Relaxed structures: PbCdSn2Te4

A uniaxial stress strained PbCdSn2Te4 along [001]. Positive strain is tensile. Indices refer to the conventional cell of the ordered crystal (P2/m). On the hexagonal axes of the simpler crystal in which Cd and Pb aren't told apart, [001] is of the type <10-10>. The atoms and the rest of the lattice relaxed, so that the only stress is the imposed one.

PbCdSn2Te4 (P2/m), relaxed in LDA (VASP):
{"group": "P2/m", "cell": {"a": 7.563, "b": 4.411, "c": 7.634, "beta": 109.63}, "sites": [["Cd", "1f", 0, 0.5, 0.5], ["Pb", "1a", 0, 0, 0], ["Sn", "1e", 0.5, 0.5, 0], ["Sn", "1g", 0.5, 0, 0.5], ["Te", "2m", 0.2425, 0, 0.7371], ["Te", "2n", 0.2502, 0.5, 0.2607]]}

PbCdSn2Te4 (P2/m), relaxed in BEEF-vdW (VASP):
{"group": "P2/m", "cell": {"a": 7.878, "b": 4.574, "c": 7.918, "beta": 109.55}, "sites": [["Cd", "1f", 0, 0.5, 0.5], ["Pb", "1a", 0, 0, 0], ["Sn", "1e", 0.5, 0.5, 0], ["Sn", "1g", 0.5, 0, 0.5], ["Te", "2m", 0.2441, 0, 0.7391], ["Te", "2n", 0.2507, 0.5, 0.2592]]}

PbCdSn2Te4 (P2/m), -0.8% uniaxial strain along [001], relaxed in r2SCAN (our DFT code):
{"group": "P2/m", "cell": {"a": 7.725, "b": 4.504, "c": 7.759, "beta": 109.52}, "sites": [["Cd", "1e", 0.5, 0.5, 0], ["Pb", "1a", 0, 0, 0], ["Sn", "1f", 0, 0.5, 0.5], ["Sn", "1g", 0.5, 0, 0.5], ["Te", "2m", 0.2612, 0, 0.7559], ["Te", "2n", 0.2603, 0.5, 0.2505]]}

PbCdSn2Te4 (P2/m), -0.8% uniaxial strain along [001], relaxed in PBEsol (our DFT code):
{"group": "P2/m", "cell": {"a": 7.627, "b": 4.449, "c": 7.651, "beta": 109.62}, "sites": [["Cd", "1e", 0.5, 0.5, 0], ["Pb", "1a", 0, 0, 0], ["Sn", "1f", 0, 0.5, 0.5], ["Sn", "1g", 0.5, 0, 0.5], ["Te", "2m", 0.2621, 0, 0.7568], ["Te", "2n", 0.2605, 0.5, 0.2503]]}

PbCdSn2Te4 (P2/m), -0.8% uniaxial strain along [001], relaxed in LDA (VASP):
{"group": "P2/m", "cell": {"a": 7.573, "b": 4.418, "c": 7.595, "beta": 109.64}, "sites": [["Cd", "1e", 0.5, 0.5, 0], ["Pb", "1a", 0, 0, 0], ["Sn", "1f", 0, 0.5, 0.5], ["Sn", "1g", 0.5, 0, 0.5], ["Te", "2m", 0.2627, 0, 0.7573], ["Te", "2n", 0.2608, 0.5, 0.25]]}

PbCdSn2Te4 (P2/m), -0.8% uniaxial strain along [001], relaxed in BEEF-vdW (VASP):
{"group": "P2/m", "cell": {"a": 7.855, "b": 4.583, "c": 7.904, "beta": 109.53}, "sites": [["Cd", "1e", 0.5, 0.5, 0], ["Pb", "1a", 0, 0, 0], ["Sn", "1f", 0, 0.5, 0.5], ["Sn", "1g", 0.5, 0, 0.5], ["Te", "2m", 0.2605, 0, 0.7556], ["Te", "2n", 0.2595, 0.5, 0.2504]]}

PbCdSn2Te4 (P2/m), -0.8% uniaxial strain along [001], relaxed in HSE06 (our DFT code):
{"group": "P2/m", "cell": {"a": 7.706, "b": 4.493, "c": 7.743, "beta": 109.63}, "sites": [["Cd", "1e", 0.5, 0.5, 0], ["Pb", "1a", 0, 0, 0], ["Sn", "1f", 0, 0.5, 0.5], ["Sn", "1g", 0.5, 0, 0.5], ["Te", "2m", 0.2611, 0, 0.7557], ["Te", "2n", 0.2599, 0.5, 0.251]]}

PbCdSn2Te4 (P2/m), -1.6% uniaxial strain along [001], relaxed in r2SCAN (our DFT code):
{"group": "P2/m", "cell": {"a": 7.663, "b": 4.512, "c": 7.786, "beta": 109.52}, "sites": [["Cd", "1e", 0.5, 0.5, 0], ["Pb", "1a", 0, 0, 0], ["Sn", "1f", 0, 0.5, 0.5], ["Sn", "1g", 0.5, 0, 0.5], ["Te", "2m", 0.2609, 0, 0.7556], ["Te", "2n", 0.2605, 0.5, 0.2503]]}

PbCdSn2Te4 (P2/m), -1.6% uniaxial strain along [001], relaxed in PBEsol (our DFT code):
{"group": "P2/m", "cell": {"a": 7.565, "b": 4.456, "c": 7.683, "beta": 109.64}, "sites": [["Cd", "1e", 0.5, 0.5, 0], ["Pb", "1a", 0, 0, 0], ["Sn", "1f", 0, 0.5, 0.5], ["Sn", "1g", 0.5, 0, 0.5], ["Te", "2m", 0.2619, 0, 0.7566], ["Te", "2n", 0.2606, 0.5, 0.2502]]}

PbCdSn2Te4 (P2/m), -1.6% uniaxial strain along [001], relaxed in LDA (VASP):
{"group": "P2/m", "cell": {"a": 7.512, "b": 4.426, "c": 7.627, "beta": 109.66}, "sites": [["Cd", "1e", 0.5, 0.5, 0], ["Pb", "1a", 0, 0, 0], ["Sn", "1f", 0, 0.5, 0.5], ["Sn", "1g", 0.5, 0, 0.5], ["Te", "2m", 0.2624, 0, 0.7571], ["Te", "2n", 0.2609, 0.5, 0.2499]]}

PbCdSn2Te4 (P2/m), -1.6% uniaxial strain along [001], relaxed in BEEF-vdW (VASP):
{"group": "P2/m", "cell": {"a": 7.792, "b": 4.591, "c": 7.931, "beta": 109.51}, "sites": [["Cd", "1e", 0.5, 0.5, 0], ["Pb", "1a", 0, 0, 0], ["Sn", "1f", 0, 0.5, 0.5], ["Sn", "1g", 0.5, 0, 0.5], ["Te", "2m", 0.2602, 0, 0.7553], ["Te", "2n", 0.2598, 0.5, 0.2502]]}

PbCdSn2Te4 (P2/m), -1.6% uniaxial strain along [001], relaxed in HSE06 (our DFT code):
{"group": "P2/m", "cell": {"a": 7.644, "b": 4.501, "c": 7.77, "beta": 109.62}, "sites": [["Cd", "1e", 0.5, 0.5, 0], ["Pb", "1a", 0, 0, 0], ["Sn", "1f", 0, 0.5, 0.5], ["Sn", "1g", 0.5, 0, 0.5], ["Te", "2m", 0.2607, 0, 0.7554], ["Te", "2n", 0.2602, 0.5, 0.2507]]}

PbCdSn2Te4 (P2/m), -2.4% uniaxial strain along [001], relaxed in r2SCAN (our DFT code):
{"group": "P2/m", "cell": {"a": 7.601, "b": 4.521, "c": 7.813, "beta": 109.54}, "sites": [["Cd", "1e", 0.5, 0.5, 0], ["Pb", "1a", 0, 0, 0], ["Sn", "1f", 0, 0.5, 0.5], ["Sn", "1g", 0.5, 0, 0.5], ["Te", "2m", 0.2606, 0, 0.7554], ["Te", "2n", 0.2606, 0.5, 0.2501]]}

PbCdSn2Te4 (P2/m), -2.4% uniaxial strain along [001], relaxed in PBEsol (our DFT code):
{"group": "P2/m", "cell": {"a": 7.504, "b": 4.466, "c": 7.714, "beta": 109.68}, "sites": [["Cd", "1e", 0.5, 0.5, 0], ["Pb", "1a", 0, 0, 0], ["Sn", "1f", 0, 0.5, 0.5], ["Sn", "1g", 0.5, 0, 0.5], ["Te", "2m", 0.2617, 0, 0.7564], ["Te", "2n", 0.2608, 0.5, 0.25]]}

PbCdSn2Te4 (P2/m), -2.4% uniaxial strain along [001], relaxed in LDA (VASP):
{"group": "P2/m", "cell": {"a": 7.451, "b": 4.435, "c": 7.658, "beta": 109.69}, "sites": [["Cd", "1e", 0.5, 0.5, 0], ["Pb", "1a", 0, 0, 0], ["Sn", "1f", 0, 0.5, 0.5], ["Sn", "1g", 0.5, 0, 0.5], ["Te", "2m", 0.2621, 0, 0.7568], ["Te", "2n", 0.2611, 0.5, 0.2497]]}

PbCdSn2Te4 (P2/m), -2.4% uniaxial strain along [001], relaxed in BEEF-vdW (VASP):
{"group": "P2/m", "cell": {"a": 7.728, "b": 4.6, "c": 7.958, "beta": 109.52}, "sites": [["Cd", "1e", 0.5, 0.5, 0], ["Pb", "1a", 0, 0, 0], ["Sn", "1f", 0, 0.5, 0.5], ["Sn", "1g", 0.5, 0, 0.5], ["Te", "2m", 0.2599, 0, 0.755], ["Te", "2n", 0.26, 0.5, 0.2499]]}

PbCdSn2Te4 (P2/m), -2.4% uniaxial strain along [001], relaxed in HSE06 (our DFT code):
{"group": "P2/m", "cell": {"a": 7.582, "b": 4.51, "c": 7.797, "beta": 109.63}, "sites": [["Cd", "1e", 0.5, 0.5, 0], ["Pb", "1a", 0, 0, 0], ["Sn", "1f", 0, 0.5, 0.5], ["Sn", "1g", 0.5, 0, 0.5], ["Te", "2m", 0.2603, 0, 0.7551], ["Te", "2n", 0.2604, 0.5, 0.2505]]}

PbCdSn2Te4 (P2/m), -2.4% uniaxial strain along [001], other dimensions held, relaxed in r2SCAN (our DFT code):
{"group": "P2/m", "cell": {"a": 7.601, "b": 4.496, "c": 7.711, "beta": 109.1}, "sites": [["Cd", "1e", 0.5, 0.5, 0], ["Pb", "1a", 0, 0, 0], ["Sn", "1f", 0, 0.5, 0.5], ["Sn", "1g", 0.5, 0, 0.5], ["Te", "2m", 0.26, 0, 0.7546], ["Te", "2n", 0.2613, 0.5, 0.2496]]}

PbCdSn2Te4 (P2/m), -2.4% uniaxial strain along [001], other dimensions held, relaxed in PBEsol (our DFT code):
{"group": "P2/m", "cell": {"a": 7.504, "b": 4.441, "c": 7.6, "beta": 109.18}, "sites": [["Cd", "1e", 0.5, 0.5, 0], ["Pb", "1a", 0, 0, 0], ["Sn", "1f", 0, 0.5, 0.5], ["Sn", "1g", 0.5, 0, 0.5], ["Te", "2m", 0.261, 0, 0.7556], ["Te", "2n", 0.2615, 0.5, 0.2494]]}

PbCdSn2Te4 (P2/m), -2.4% uniaxial strain along [001], other dimensions held, relaxed in LDA (VASP):
{"group": "P2/m", "cell": {"a": 7.451, "b": 4.412, "c": 7.542, "beta": 109.2}, "sites": [["Cd", "1e", 0.5, 0.5, 0], ["Pb", "1a", 0, 0, 0], ["Sn", "1f", 0, 0.5, 0.5], ["Sn", "1g", 0.5, 0, 0.5], ["Te", "2m", 0.2613, 0, 0.7558], ["Te", "2n", 0.262, 0.5, 0.2492]]}

PbCdSn2Te4 (P2/m), -2.4% uniaxial strain along [001], other dimensions held, relaxed in BEEF-vdW (VASP):
{"group": "P2/m", "cell": {"a": 7.728, "b": 4.574, "c": 7.858, "beta": 109.12}, "sites": [["Cd", "1e", 0.5, 0.5, 0], ["Pb", "1a", 0, 0, 0], ["Sn", "1f", 0, 0.5, 0.5], ["Sn", "1g", 0.5, 0, 0.5], ["Te", "2m", 0.2594, 0, 0.7544], ["Te", "2n", 0.2607, 0.5, 0.2494]]}

PbCdSn2Te4 (P2/m), -2.4% uniaxial strain along [001], other dimensions held, relaxed in HSE06 (our DFT code):
{"group": "P2/m", "cell": {"a": 7.582, "b": 4.484, "c": 7.696, "beta": 109.21}, "sites": [["Cd", "1e", 0.5, 0.5, 0], ["Pb", "1a", 0, 0, 0], ["Sn", "1f", 0, 0.5, 0.5], ["Sn", "1g", 0.5, 0, 0.5], ["Te", "2m", 0.2597, 0, 0.7543], ["Te", "2n", 0.2611, 0.5, 0.25]]}
